Relaxed structures: Al2PAs

One point defect at a time was put into Al2PAs: P vacancy; As vacancy. The perfect cell has 32 atoms. Its lattice was held, and the atoms relaxed.

A neutral P vacancy in Al2PAs (P-4m2), 32-atom cell, spin-polarized, relaxed in PBEsol (VASP):
{"group": "I-42m", "cell": {"a": 11.151, "c": 11.144}, "sites": [["Al", "8i", 0.1184, 0.1184, 0.3987], ["Al", "8i", 0.1242, 0.1242, 0.8762], ["Al", "16j", 0.1242, 0.3724, 0.1226], ["As", "16j", 0.0013, 0.2454, 0.2572], ["P", "2a", 0, 0, 0], ["P", "4c", 0, 0.5, 0], ["P", "8i", 0.2482, 0.2482, 0.0009]]}

A neutral As vacancy in Al2PAs (P-4m2), 32-atom cell, spin-polarized, relaxed in PBEsol (VASP):
{"group": "I-42m", "cell": {"a": 11.151, "c": 11.144}, "sites": [["Al", "8i", 0.1005, 0.1005, 0.8668], ["Al", "8i", 0.1319, 0.1319, 0.376], ["Al", "16j", 0.1242, 0.371, 0.1295], ["As", "2b", 0, 0, 0.5], ["As", "4c", 0, 0.5, 0], ["As", "8i", 0.234, 0.234, 0.9966], ["P", "16j", 0.0007, 0.2483, 0.2539]]}
